Relaxed structures: TiNbSi2

Biaxial strain was applied to TiNbSi2 in the (001) plane. Positive strain is tensile. Indices refer to the conventional cell of the ordered crystal (Cmmm). The atoms and the rest of the lattice relaxed, so that the only stress is the imposed one.

TiNbSi2 (Cmmm), -2.4% biaxial strain in the (001) plane, relaxed in PBEsol (VASP):
{"group": "Cmmm", "cell": {"a": 3.45, "b": 4.377, "c": 7.703}, "sites": [["Nb", "2d", 0, 0, 0.5], ["Si", "4l", 0, 0.5, 0.2432], ["Ti", "2a", 0, 0, 0]]}

TiNbSi2 (Cmmm), -1.2% biaxial strain in the (001) plane, relaxed in PBEsol (VASP):
{"group": "Cmmm", "cell": {"a": 3.493, "b": 4.43, "c": 7.601}, "sites": [["Nb", "2d", 0, 0, 0.5], ["Si", "4l", 0, 0.5, 0.2432], ["Ti", "2a", 0, 0, 0]]}

TiNbSi2 (Cmmm), +1.2% biaxial strain in the (001) plane, relaxed in PBEsol (VASP):
{"group": "Cmmm", "cell": {"a": 3.578, "b": 4.538, "c": 7.426}, "sites": [["Nb", "2d", 0, 0, 0.5], ["Si", "4l", 0, 0.5, 0.2432], ["Ti", "2a", 0, 0, 0]]}

TiNbSi2 (Cmmm), +2.4% biaxial strain in the (001) plane, relaxed in PBEsol (VASP):
{"group": "Cmmm", "cell": {"a": 3.62, "b": 4.592, "c": 7.345}, "sites": [["Nb", "2d", 0, 0, 0.5], ["Si", "4l", 0, 0.5, 0.2433], ["Ti", "2a", 0, 0, 0]]}

TiNbSi2 (Cmmm), +2.4% biaxial strain in the (001) plane, other dimensions held, relaxed in PBEsol (VASP):
{"group": "Cmmm", "cell": {"a": 3.62, "b": 4.592, "c": 7.509}, "sites": [["Nb", "2d", 0, 0, 0.5], ["Si", "4l", 0, 0.5, 0.244], ["Ti", "2a", 0, 0, 0]]}
